Relaxed structures: CoPd2NiGe4

A uniaxial stress strained CoPd2NiGe4 along [001]. Positive strain is tensile. Indices refer to the conventional cell of the ordered crystal (Pm). The atoms and the rest of the lattice relaxed, so that the only stress is the imposed one.

CoPd2NiGe4 (Pm), relaxed in LDA:
{"group": "Pm", "cell": {"a": 5.503, "b": 3.398, "c": 5.998, "beta": 90.15}, "sites": [["Co", "1a", 0.5025, 0, 0.6912], ["Ge", "1a", 0.1795, 0, 0.4201], ["Ge", "1a", 0.6924, 0, 0.0756], ["Ge", "1b", 0.3286, 0.5, 0.9123], ["Ge", "1b", 0.7955, 0.5, 0.5869], ["Ni", "1b", 0.999, 0.5, 0.1926], ["Pd", "1a", 0.0123, 0, 0.8125], ["Pd", "1b", 0.4902, 0.5, 0.3088]]}

CoPd2NiGe4 (Pm), -1.5% uniaxial strain along [001], relaxed in LDA:
{"group": "Pm", "cell": {"a": 5.505, "b": 3.434, "c": 5.908, "beta": 90.15}, "sites": [["Co", "1a", 0.5034, 0, 0.6909], ["Ge", "1a", 0.1798, 0, 0.4172], ["Ge", "1a", 0.6904, 0, 0.0774], ["Ge", "1b", 0.3285, 0.5, 0.9093], ["Ge", "1b", 0.7974, 0.5, 0.5889], ["Ni", "1b", 0.9979, 0.5, 0.1925], ["Pd", "1a", 0.0132, 0, 0.8138], ["Pd", "1b", 0.4895, 0.5, 0.3101]]}

CoPd2NiGe4 (Pm), -0.75% uniaxial strain along [001], relaxed in LDA:
{"group": "Pm", "cell": {"a": 5.507, "b": 3.413, "c": 5.953, "beta": 90.15}, "sites": [["Co", "1a", 0.503, 0, 0.691], ["Ge", "1a", 0.1797, 0, 0.4188], ["Ge", "1a", 0.6914, 0, 0.0763], ["Ge", "1b", 0.3285, 0.5, 0.911], ["Ge", "1b", 0.7964, 0.5, 0.5877], ["Ni", "1b", 0.9985, 0.5, 0.1926], ["Pd", "1a", 0.0127, 0, 0.8132], ["Pd", "1b", 0.4899, 0.5, 0.3094]]}

CoPd2NiGe4 (Pm), +0.75% uniaxial strain along [001], relaxed in LDA:
{"group": "Pm", "cell": {"a": 5.498, "b": 3.382, "c": 6.043, "beta": 90.15}, "sites": [["Co", "1a", 0.502, 0, 0.6914], ["Ge", "1a", 0.1794, 0, 0.4214], ["Ge", "1a", 0.6935, 0, 0.075], ["Ge", "1b", 0.3286, 0.5, 0.9137], ["Ge", "1b", 0.7944, 0.5, 0.5861], ["Ni", "1b", 0.9996, 0.5, 0.1926], ["Pd", "1a", 0.0119, 0, 0.8117], ["Pd", "1b", 0.4907, 0.5, 0.3081]]}

CoPd2NiGe4 (Pm), +1.5% uniaxial strain along [001], relaxed in LDA:
{"group": "Pm", "cell": {"a": 5.497, "b": 3.365, "c": 6.088, "beta": 90.16}, "sites": [["Co", "1a", 0.5014, 0, 0.6916], ["Ge", "1a", 0.1793, 0, 0.4228], ["Ge", "1a", 0.6947, 0, 0.0743], ["Ge", "1b", 0.3286, 0.5, 0.915], ["Ge", "1b", 0.7934, 0.5, 0.5853], ["Ni", "1b", 0.0002, 0.5, 0.1927], ["Pd", "1a", 0.0114, 0, 0.811], ["Pd", "1b", 0.4911, 0.5, 0.3074]]}

CoPd2NiGe4 (Pm), +1.5% uniaxial strain along [001], other dimensions held, relaxed in LDA:
{"group": "Pm", "cell": {"a": 5.503, "b": 3.397, "c": 6.088, "beta": 90.15}, "sites": [["Co", "1a", 0.5012, 0, 0.692], ["Ge", "1a", 0.1801, 0, 0.4216], ["Ge", "1a", 0.6948, 0, 0.0753], ["Ge", "1b", 0.3279, 0.5, 0.9139], ["Ge", "1b", 0.7928, 0.5, 0.5868], ["Ni", "1b", 0.0005, 0.5, 0.1928], ["Pd", "1a", 0.0111, 0, 0.8105], ["Pd", "1b", 0.4915, 0.5, 0.3072]]}
